Relaxed structures: Hf5Ga3

One point defect at a time was put into Hf5Ga3: Hf vacancy (8-fold site); Hf vacancy (15-fold site); Ga interstitial. The perfect cell has 32 atoms. Its lattice was held, and the atoms relaxed.

A neutral Hf vacancy (8-fold site) in Hf5Ga3 (P63/mcm), 32-atom cell, relaxed in PBEsol (GPAW):
{"group": "P312", "cell": {"a": 7.939, "c": 11.261}, "sites": [["Ga", "6l", 0.0023, 0.3999, 0.8807], ["Ga", "6l", 0.0029, 0.3963, 0.3726], ["Hf", "1d", "1/3", "2/3", 0.5], ["Hf", "1e", "2/3", "1/3", 0], ["Hf", "1f", "2/3", "1/3", 0.5], ["Hf", "2h", "1/3", "2/3", 0.235], ["Hf", "2i", "2/3", "1/3", 0.2494], ["Hf", "6l", 0.2391, 0.0039, 0.1252], ["Hf", "6l", 0.2424, 0.0001, 0.6254]]}

A neutral Hf vacancy (15-fold site) in Hf5Ga3 (P63/mcm), 32-atom cell, relaxed in PBEsol (GPAW):
{"group": "Amm2", "cell": {"a": 11.261, "b": 13.75, "c": 7.939}, "sites": [["Ga", "2a", 0, 0, 0.395], ["Ga", "2b", 0.5, 0, 0.4055], ["Ga", "4c", 0.2707, 0, 0.5995], ["Ga", "4d", 0, 0.1998, 0.8075], ["Ga", "4e", 0.5, 0.1714, 0.7933], ["Ga", "8f", 0.2406, 0.1972, 0.1976], ["Hf", "2a", 0, 0, 0.7661], ["Hf", "4c", 0.2525, 0, 0.2408], ["Hf", "4d", 0, 0.1206, 0.1232], ["Hf", "4e", 0.5, 0.118, 0.1236], ["Hf", "8f", 0.1276, 0.1602, 0.5067], ["Hf", "8f", 0.2465, 0.118, 0.8834], ["Hf", "8f", 0.3752, 0.1821, 0.4869]]}

A neutral Ga interstitial in Hf5Ga3 (P63/mcm), 32-atom cell, relaxed in PBEsol (GPAW):
{"group": "P-31m", "cell": {"a": 7.939, "c": 11.261}, "sites": [["Ga", "1a", 0, 0, 0], ["Ga", "6k", 0, 0.3858, 0.8768], ["Ga", "6k", 0, 0.3933, 0.3799], ["Hf", "2c", "1/3", "2/3", 0], ["Hf", "2d", "1/3", "2/3", 0.5], ["Hf", "4h", "1/3", "2/3", 0.2508], ["Hf", "6k", 0, 0.2432, 0.6224], ["Hf", "6k", 0, 0.258, 0.1444]]}
